Trigonal Cd2AlBiO6 from first principles

This crystal was modelled from Mg2GaBiO6 (R3) by replacing Mg by Cd, then replacing Ga by Al.

Method
The geometry is from HSE06 (VASP, 520 eV cutoff) under symmetry constraints. Values from r2SCAN (VASP) and the machine-learned potential SevenNet-0 follow a separate relaxation.

Computing times, on virtual CPUs of a shared Intel Xeon server
Method | k-points | One run
HSE06 (VASP) | 3×3×3 | 4.9 min on 4 CPUs
r2SCAN (VASP) | 5×5×5 | 3 min on 1 CPU
r2SCAN0 (VASP) | 3×3×3 | 3.4 min on 4 CPUs
G0W0@r2SCAN (VASP) | 3×3×3 | 11 min on 16 CPUs
QSGW (VASP) | 2×2×2 | 23 min on 8 CPUs
SevenNet-0 | n/a | under 1 s on 1 CPU
One run is the wall time to compute the 10-atom cell from scratch, at fixed geometry with those k-points, plus any analysis of its bands, orbitals and charges, which differs between methods. Semilocal runs correct the energies, forces and stresses of HSE06 (VASP) for a coarse k-mesh, and a single run's time leaves them out.

Spin-orbit coupling is left out of the properties listed below, though the crystal holds Bi. The HSE06 k-mesh is coarse, which can put its gap about 0.05 eV off.

Properties
Method | Band gap (eV) | Formation energy (eV/atom) | Volume per atom (Å³) | Bulk modulus (GPa)
HSE06 | 1.98 | −1.459 | 11.69 | n/a
r2SCAN | 0.87 | −1.652 | 11.78 | n/a
SevenNet-0 | n/a | −1.441 | 12.28 | 125

In HSE06 the gap is direct; the valence edge is mainly O p. QSGW tends to overestimate gaps. The self-consistent QSGW in the program VASP gives a band gap of 2.80 eV. r2SCAN0 typically makes a semiconductor's gap 0.7 eV too wide. The hybrid r2SCAN0 in the program VASP disagrees on the band gap, giving 3.05 eV. PBEsol in the program VASP disagrees on the band gap, giving 0.30 eV.

Stability
At 0 K, SevenNet-0 finds no imaginary vibration in a supercell of 80 atoms.

Structure
data_Cd2AlBiO6
_symmetry_space_group_name_H-M 'R3'
_symmetry_Int_Tables_number 146
_cell_length_a 5.444
_cell_length_b 5.444
_cell_length_c 13.66
_cell_angle_alpha 90
_cell_angle_beta 90
_cell_angle_gamma 120
loop_
_atom_site_label
_atom_site_fract_x
_atom_site_fract_y
_atom_site_fract_z
O1 0.2689 0.3396 0.0963
O2 0.0233 0.4122 0.2569
Cd1 0 0 0.2378
Cd2 0 0 0.7373
Al1 0 0 0.5028
Bi1 0 0 0.0034